Relaxed structures: C3H9ClSn

In C3H9ClSn, every Cl atom was replaced by Br or I. Each began in the structure of C3H9ClSn, and the atoms and the lattice relaxed within its symmetry.

C3H9ClSn (P21/m), relaxed in r2SCAN+D3(BJ) (our DFT code):
{"group": "P2_1/m", "cell": {"a": 6.061, "b": 7.791, "c": 6.858, "beta": 90.18}, "sites": [["C", "2e", 0.2369, 0.75, 0.3663], ["C", "4f", 0.2364, 0.5172, 0.8219], ["Cl", "2e", 0.2902, 0.25, 0.3311], ["H", "2e", 0.059, 0.75, 0.3459], ["H", "4f", 0.0582, 0.5049, 0.8342], ["H", "4f", 0.3007, 0.0907, 0.7391], ["H", "4f", 0.3064, 0.6351, 0.3006], ["H", "4f", 0.3092, 0.5189, 0.967], ["Sn", "2e", 0.3075, 0.75, 0.6713]]}

C3H9ClSn (P21/m), relaxed in r2SCAN+D3(BJ)-ATM (our DFT code):
{"group": "P2_1/m", "cell": {"a": 6.077, "b": 7.821, "c": 6.887, "beta": 90.16}, "sites": [["C", "2e", 0.2365, 0.75, 0.3672], ["C", "4f", 0.2361, 0.5182, 0.8212], ["Cl", "2e", 0.2916, 0.25, 0.3318], ["H", "2e", 0.059, 0.75, 0.3469], ["H", "4f", 0.0584, 0.506, 0.8336], ["H", "4f", 0.3002, 0.0895, 0.7389], ["H", "4f", 0.3059, 0.6355, 0.3017], ["H", "4f", 0.3089, 0.5201, 0.9657], ["Sn", "2e", 0.3073, 0.75, 0.6708]]}

C3H9BrSn (P21/m), relaxed in r2SCAN+D3(BJ) (our DFT code):
{"group": "P2_1/m", "cell": {"a": 6.274, "b": 7.931, "c": 6.844, "beta": 90.76}, "sites": [["Br", "2e", 0.2858, 0.25, 0.3281], ["C", "2e", 0.2363, 0.75, 0.3626], ["C", "4f", 0.2363, 0.5213, 0.8223], ["H", "2e", 0.0647, 0.75, 0.3375], ["H", "4f", 0.0646, 0.5071, 0.8348], ["H", "4f", 0.3001, 0.0846, 0.7408], ["H", "4f", 0.3051, 0.6371, 0.2988], ["H", "4f", 0.3084, 0.5255, 0.9677], ["Sn", "2e", 0.3019, 0.75, 0.6697]]}

C3H9BrSn (P21/m), relaxed in rVV10 (our DFT code):
{"group": "P2_1/m", "cell": {"a": 6.288, "b": 7.847, "c": 6.805, "beta": 90.57}, "sites": [["Br", "2e", 0.2777, 0.25, 0.3295], ["C", "2e", 0.2384, 0.75, 0.356], ["C", "4f", 0.238, 0.5147, 0.8251], ["H", "2e", 0.066, 0.75, 0.3319], ["H", "4f", 0.0655, 0.5013, 0.8389], ["H", "4f", 0.3013, 0.0919, 0.7399], ["H", "4f", 0.308, 0.6348, 0.2926], ["H", "4f", 0.312, 0.5186, 0.9713], ["Sn", "2e", 0.3022, 0.75, 0.6698]]}

C3H9BrSn (P21/m), relaxed in r2SCAN+D3(BJ)-ATM (our DFT code):
{"group": "P2_1/m", "cell": {"a": 6.298, "b": 7.958, "c": 6.878, "beta": 90.76}, "sites": [["Br", "2e", 0.2878, 0.25, 0.3285], ["C", "2e", 0.2347, 0.75, 0.3649], ["C", "4f", 0.2358, 0.5222, 0.8223], ["H", "2e", 0.0636, 0.75, 0.3407], ["H", "4f", 0.0646, 0.508, 0.834], ["H", "4f", 0.2998, 0.0835, 0.7415], ["H", "4f", 0.3029, 0.6375, 0.3011], ["H", "4f", 0.3069, 0.5266, 0.9672], ["Sn", "2e", 0.3015, 0.75, 0.6703]]}

C3H9BrSn (P21/m), relaxed in HSE06+D3 (VASP):
{"group": "P2_1/m", "cell": {"a": 6.466, "b": 8.029, "c": 6.903, "beta": 91.02}, "sites": [["Br", "2e", 0.2991, 0.25, 0.3249], ["C", "2e", 0.2335, 0.75, 0.3704], ["C", "4f", 0.2351, 0.5255, 0.8219], ["H", "2e", 0.0662, 0.75, 0.3486], ["H", "4f", 0.0678, 0.513, 0.831], ["H", "4f", 0.2966, 0.0801, 0.7423], ["H", "4f", 0.2984, 0.6385, 0.3054], ["H", "4f", 0.3024, 0.5284, 0.9675], ["Sn", "2e", 0.304, 0.75, 0.6728]]}

C3H9ISn (P21/m), relaxed in r2SCAN+D3(BJ) (our DFT code):
{"group": "P2_1/m", "cell": {"a": 6.709, "b": 8.253, "c": 6.869, "beta": 95.37}, "sites": [["C", "2e", 0.1965, 0.75, 0.3691], ["C", "4f", 0.2412, 0.5324, 0.8337], ["H", "2e", 0.0338, 0.75, 0.3448], ["H", "4f", 0.0813, 0.5146, 0.8414], ["H", "4f", 0.2557, 0.6417, 0.305], ["H", "4f", 0.3023, 0.0704, 0.7596], ["H", "4f", 0.315, 0.5428, 0.981], ["I", "2e", 0.2958, 0.25, 0.3313], ["Sn", "2e", 0.2895, 0.75, 0.6756]]}

C3H9ISn (P21/m), relaxed in r2SCAN+D3(BJ)-ATM (our DFT code):
{"group": "P2_1/m", "cell": {"a": 6.734, "b": 8.293, "c": 6.89, "beta": 95.43}, "sites": [["C", "2e", 0.1957, 0.75, 0.3702], ["C", "4f", 0.2412, 0.5335, 0.8331], ["H", "2e", 0.0336, 0.75, 0.3467], ["H", "4f", 0.0818, 0.5161, 0.8406], ["H", "4f", 0.2543, 0.6422, 0.3059], ["H", "4f", 0.3018, 0.0689, 0.7594], ["H", "4f", 0.3147, 0.5437, 0.9801], ["I", "2e", 0.297, 0.25, 0.3315], ["Sn", "2e", 0.29, 0.75, 0.6756]]}

C3H9ISn (P21/m), relaxed in HSE06+D3 (VASP):
{"group": "P2_1/m", "cell": {"a": 6.891, "b": 8.376, "c": 6.906, "beta": 95.25}, "sites": [["C", "2e", 0.3735, 0.25, 0.1948], ["C", "4f", 0.1698, 0.5362, 0.7623], ["H", "2e", 0.3542, 0.25, 0.0364], ["H", "4f", 0.0245, 0.5407, 0.686], ["H", "4f", 0.1573, 0.5248, 0.918], ["H", "4f", 0.2487, 0.0662, 0.712], ["H", "4f", 0.307, 0.1433, 0.2498], ["I", "2e", 0.3289, 0.75, 0.3088], ["Sn", "2e", 0.3237, 0.75, 0.7087]]}
